Mg2Cd4S3Se3 (Cm)

Mg2Cd4S3Se3 was derived from Mg2Pb4S3Se3 (Cm; itself made from PbS by substitution) by replacing Pb by Cd.

How was it computed?
We optimised the atoms and lattice with plane-wave HSE06 in our DFT code, keeping the symmetry. For comparison we relaxed it with r2SCAN (our DFT code) and the machine-learned potential MACE-MPA-0.

Computing times, on virtual CPUs of a shared AMD EPYC server
Method | k-points | One run
HSE06 (our DFT code) | 4×3×4 | 1.8 min on 2 CPUs
r2SCAN (our DFT code) | 7×4×7 | 3.7 min on 1 CPU
GLLB-SC (GPAW) | 7×4×7 | not given
rMGGAC (VASP) | 7×4×7 | not given
HISS (our DFT code) | 4×3×4 | 2.5 min on 2 CPUs
G0W0@r2SCAN (VASP) | 4×2×4 | not given
MACE-MPA-0 | n/a | under 1 s on 1 CPU
One run is the wall time to compute the 12-atom cell from scratch, at fixed geometry with those k-points, plus any analysis of its bands, orbitals and charges, which differs between methods. Semilocal runs correct the energies, forces and stresses of HSE06 (our DFT code) and HISS (our DFT code) for a coarse k-mesh, and a single run's time leaves them out.

The formation energy's elemental references include the S8 molecule. The HSE06 k-mesh is coarse, which can put its gap about 0.05 eV off.

What does the calculation predict?
Property | HSE06 | r2SCAN | MACE-MPA-0
Band gap (eV) | 1.35 | 0.97 | n/a
Formation energy (eV/atom) | −0.898 | −0.972 | −0.754
Volume per atom (Å³) | 20.80 | 20.83 | 21.35
Bulk modulus (GPa) | n/a | n/a | 62
Shear modulus (GPa) | n/a | n/a | 30
Debye temperature from elasticity (K) | n/a | n/a | 285

In HSE06 the gap is indirect. Local-orbital rev-vdW-DF2 in the program CP2K disagrees on the band gap, giving 0.40 eV. PBEsol in our DFT code disagrees on the band gap, giving 0.41 eV.

What is known of its stability?
At 0 K, HSE06 finds no imaginary vibration at the zone centre.

Where are the atoms?
The crystal is monoclinic (Cm). Its primitive cell in extended XYZ format, in Å:
12
Lattice="0 3.8884 0 -2.2404 0 6.3527 10.104 -1.9442 0.008" pbc="T T T"
Mg 0.012 0 0.042
Mg 8.975 0 3.14
S 7.999 1.944 1.63
S 3.334 1.944 4.791
S -0.145 0 4.709
Se 6.78 0 4.803
Se 4.513 0 1.558
Se 1.108 1.944 1.589
Cd 6.792 0 0.062
Cd 5.639 1.944 3.156
Cd 1.057 1.944 6.204
Cd 2.239 0 3.303